Relaxed structures: Ni2CuAl3

In Ni2CuAl3, every Al atom was replaced by Mg, Ga or In. Each began in the structure of Ni2CuAl3, and the atoms and the lattice relaxed within its symmetry.

Ni2CuAl3 (P-3m1), relaxed in r2SCAN (our DFT code):
{"group": "P-3m1", "cell": {"a": 4.083, "c": 5.017}, "sites": [["Al", "1b", 0, 0, 0.5], ["Al", "2d", "1/3", "2/3", 0.8285], ["Cu", "1a", 0, 0, 0], ["Ni", "2d", "1/3", "2/3", 0.3368]]}

Ni2CuAl3 (P-3m1), relaxed in mBEEF (VASP):
{"group": "P-3m1", "cell": {"a": 4.067, "c": 5.004}, "sites": [["Al", "1b", 0, 0, 0.5], ["Al", "2d", "1/3", "2/3", 0.8285], ["Cu", "1a", 0, 0, 0], ["Ni", "2d", "1/3", "2/3", 0.3379]]}

Ni2CuAl3 (P-3m1), relaxed in HSE12s (our DFT code):
{"group": "P-3m1", "cell": {"a": 4.094, "c": 5.011}, "sites": [["Al", "1b", 0, 0, 0.5], ["Al", "2d", "1/3", "2/3", 0.8241], ["Cu", "1a", 0, 0, 0], ["Ni", "2d", "1/3", "2/3", 0.3326]]}

Ni2CuMg3 (P-3m1), relaxed in PBEsol (our DFT code):
{"group": "P-3m1", "cell": {"a": 4.302, "c": 5.273}, "sites": [["Cu", "1a", 0, 0, 0], ["Mg", "1b", 0, 0, 0.5], ["Mg", "2d", "1/3", "2/3", 0.8283], ["Ni", "2d", "1/3", "2/3", 0.3335]]}

Ni2CuMg3 (P-3m1), relaxed in LDA (VASP):
{"group": "P-3m1", "cell": {"a": 4.247, "c": 5.205}, "sites": [["Cu", "1a", 0, 0, 0], ["Mg", "1b", 0, 0, 0.5], ["Mg", "2d", "1/3", "2/3", 0.828], ["Ni", "2d", "1/3", "2/3", 0.333]]}

Ni2CuMg3 (P-3m1), relaxed in mBEEF (VASP):
{"group": "P-3m1", "cell": {"a": 4.302, "c": 5.276}, "sites": [["Cu", "1a", 0, 0, 0], ["Mg", "1b", 0, 0, 0.5], ["Mg", "2d", "1/3", "2/3", 0.8279], ["Ni", "2d", "1/3", "2/3", 0.3329]]}

Ni2CuMg3 (P-3m1), relaxed in HSE06 (our DFT code):
{"group": "P-3m1", "cell": {"a": 4.34, "c": 5.302}, "sites": [["Cu", "1a", 0, 0, 0], ["Mg", "1b", 0, 0, 0.5], ["Mg", "2d", "1/3", "2/3", 0.8254], ["Ni", "2d", "1/3", "2/3", 0.3323]]}

Ni2CuGa3 (P-3m1), relaxed in PBEsol (our DFT code):
{"group": "P-3m1", "cell": {"a": 4.098, "c": 5.034}, "sites": [["Cu", "1a", 0, 0, 0], ["Ga", "1b", 0, 0, 0.5], ["Ga", "2d", "1/3", "2/3", 0.8274], ["Ni", "2d", "1/3", "2/3", 0.3334]]}

Ni2CuGa3 (P-3m1), relaxed in LDA (VASP):
{"group": "P-3m1", "cell": {"a": 4.056, "c": 4.982}, "sites": [["Cu", "1a", 0, 0, 0], ["Ga", "1b", 0, 0, 0.5], ["Ga", "2d", "1/3", "2/3", 0.8271], ["Ni", "2d", "1/3", "2/3", 0.3329]]}

Ni2CuGa3 (P-3m1), relaxed in mBEEF (VASP):
{"group": "P-3m1", "cell": {"a": 4.108, "c": 5.054}, "sites": [["Cu", "1a", 0, 0, 0], ["Ga", "1b", 0, 0, 0.5], ["Ga", "2d", "1/3", "2/3", 0.825], ["Ni", "2d", "1/3", "2/3", 0.3308]]}

Ni2CuGa3 (P-3m1), relaxed in HSE06 (our DFT code):
{"group": "P-3m1", "cell": {"a": 4.126, "c": 5.055}, "sites": [["Cu", "1a", 0, 0, 0], ["Ga", "1b", 0, 0, 0.5], ["Ga", "2d", "1/3", "2/3", 0.8221], ["Ni", "2d", "1/3", "2/3", 0.3268]]}

Ni2CuIn3 (P-3m1), relaxed in PBEsol (our DFT code):
{"group": "P-3m1", "cell": {"a": 4.425, "c": 5.418}, "sites": [["Cu", "1a", 0, 0, 0], ["In", "1b", 0, 0, 0.5], ["In", "2d", "1/3", "2/3", 0.8282], ["Ni", "2d", "1/3", "2/3", 0.3326]]}

Ni2CuIn3 (P-3m1), relaxed in LDA (VASP):
{"group": "P-3m1", "cell": {"a": 4.379, "c": 5.358}, "sites": [["Cu", "1a", 0, 0, 0], ["In", "1b", 0, 0, 0.5], ["In", "2d", "1/3", "2/3", 0.828], ["Ni", "2d", "1/3", "2/3", 0.3319]]}

Ni2CuIn3 (P-3m1), relaxed in mBEEF (VASP):
{"group": "P-3m1", "cell": {"a": 4.443, "c": 5.428}, "sites": [["Cu", "1a", 0, 0, 0], ["In", "1b", 0, 0, 0.5], ["In", "2d", "1/3", "2/3", 0.8273], ["Ni", "2d", "1/3", "2/3", 0.3317]]}

Ni2CuIn3 (P-3m1), relaxed in HSE12s (our DFT code):
{"group": "P-3m1", "cell": {"a": 4.447, "c": 5.458}, "sites": [["Cu", "1a", 0, 0, 0], ["In", "1b", 0, 0, 0.5], ["In", "2d", "1/3", "2/3", 0.8217], ["Ni", "2d", "1/3", "2/3", 0.3231]]}

Ni2CuIn3 (P-3m1), relaxed in HSE06 (our DFT code):
{"group": "P-3m1", "cell": {"a": 4.452, "c": 5.463}, "sites": [["Cu", "1a", 0, 0, 0], ["In", "1b", 0, 0, 0.5], ["In", "2d", "1/3", "2/3", 0.8235], ["Ni", "2d", "1/3", "2/3", 0.3256]]}

Ni2CuGa3 (P-3m1), held on the lattice of Ni2CuAl3, relaxed in r2SCAN (our DFT code):
{"group": "P-3m1", "cell": {"a": 4.083, "c": 5.017}, "sites": [["Cu", "1a", 0, 0, 0], ["Ga", "1b", 0, 0, 0.5], ["Ga", "2d", "1/3", "2/3", 0.8272], ["Ni", "2d", "1/3", "2/3", 0.3328]]}

Ni2CuGa3 (P-3m1), held on the lattice of Ni2CuAl3, relaxed in PBEsol (our DFT code):
{"group": "P-3m1", "cell": {"a": 4.08, "c": 5.013}, "sites": [["Cu", "1a", 0, 0, 0], ["Ga", "1b", 0, 0, 0.5], ["Ga", "2d", "1/3", "2/3", 0.8276], ["Ni", "2d", "1/3", "2/3", 0.3334]]}

Ni2CuGa3 (P-3m1), held on the lattice of Ni2CuAl3, relaxed in LDA (VASP):
{"group": "P-3m1", "cell": {"a": 4.045, "c": 4.97}, "sites": [["Cu", "1a", 0, 0, 0], ["Ga", "1b", 0, 0, 0.5], ["Ga", "2d", "1/3", "2/3", 0.8272], ["Ni", "2d", "1/3", "2/3", 0.3329]]}

Ni2CuGa3 (P-3m1), held on the lattice of Ni2CuAl3, relaxed in mBEEF (VASP):
{"group": "P-3m1", "cell": {"a": 4.067, "c": 5.004}, "sites": [["Cu", "1a", 0, 0, 0], ["Ga", "1b", 0, 0, 0.5], ["Ga", "2d", "1/3", "2/3", 0.8249], ["Ni", "2d", "1/3", "2/3", 0.3282]]}

Ni2CuGa3 (P-3m1), held on the lattice of Ni2CuAl3, relaxed in HSE06 (our DFT code):
{"group": "P-3m1", "cell": {"a": 4.097, "c": 5.025}, "sites": [["Cu", "1a", 0, 0, 0], ["Ga", "1b", 0, 0, 0.5], ["Ga", "2d", "1/3", "2/3", 0.8228], ["Ni", "2d", "1/3", "2/3", 0.3275]]}
